Relaxed structures: BP

Films of BP with (110) faces were cut to different thicknesses. Each has the bulk's composition, and bare surfaces. The in-plane lattice was held at the bulk's, and all atoms relaxed.

The (110) surface of BP (F-43m), 6.4 Å film, relaxed in r2SCAN (VASP):
8
Lattice="4.532 0 0 0 3.2046 0 0 0 17.7954" pbc="T T F"
P 3.381 0 6.357
B 2.442 1.602 6.836
B 4.468 0 8.066
P 1.039 1.602 8.099
P 3.305 0 9.696
B 2.202 1.602 9.729
B 0.176 0 10.959
P 1.115 1.602 11.438

The (110) surface of BP (F-43m), 11.2 Å film, relaxed in r2SCAN (VASP):
14
Lattice="4.532 0 0 0 3.2046 0 0 0 22.5907" pbc="T T F"
P 3.416 0 6.352
B 2.477 1.602 6.827
B 4.494 0 8.076
P 1.066 1.602 8.084
P 3.359 0 9.684
B 2.23 1.602 9.7
B 4.486 0 11.295
P 1.086 1.602 11.295
P 3.359 0 12.907
B 2.23 1.602 12.89
B 4.494 0 14.514
P 1.066 1.602 14.506
B 2.477 1.602 15.764
P 3.416 0 16.238

The (110) surface of BP (F-43m), 16.0 Å film, relaxed in r2SCAN (VASP):
20
Lattice="4.532 0 0 0 3.2046 0 0 0 27.3861" pbc="T T F"
P 3.429 0 6.346
B 2.49 1.602 6.819
B 4.508 0 8.069
P 1.079 1.602 8.076
P 3.372 0 9.675
B 2.242 1.602 9.693
B 4.5 0 11.286
P 1.101 1.602 11.288
P 3.368 0 12.891
B 2.235 1.602 12.892
B 4.501 0 14.495
P 1.102 1.602 14.495
P 3.367 0 16.098
B 2.234 1.602 16.1
B 4.508 0 17.693
P 1.106 1.602 17.711
P 3.345 0 19.31
B 2.242 1.602 19.317
B 0.224 0 20.567
P 1.163 1.602 21.04

The (110) surface of BP (F-43m), 20.8 Å film, relaxed in r2SCAN (VASP):
26
Lattice="4.532 0 0 0 3.2046 0 0 0 32.1815" pbc="T T F"
P 3.436 0 6.345
B 2.498 1.602 6.818
B 4.515 0 8.068
P 1.087 1.602 8.074
P 3.38 0 9.673
B 2.25 1.602 9.691
B 4.508 0 11.283
P 1.108 1.602 11.285
P 3.375 0 12.886
B 2.243 1.602 12.887
B 4.508 0 14.489
P 1.108 1.602 14.489
P 3.375 0 16.091
B 2.242 1.602 16.091
B 4.508 0 17.693
P 1.108 1.602 17.693
P 3.375 0 19.296
B 2.243 1.602 19.294
B 4.508 0 20.898
P 1.108 1.602 20.896
P 3.38 0 22.509
B 2.25 1.602 22.491
B 4.515 0 24.114
P 1.087 1.602 24.107
B 2.498 1.602 25.364
P 3.436 0 25.837
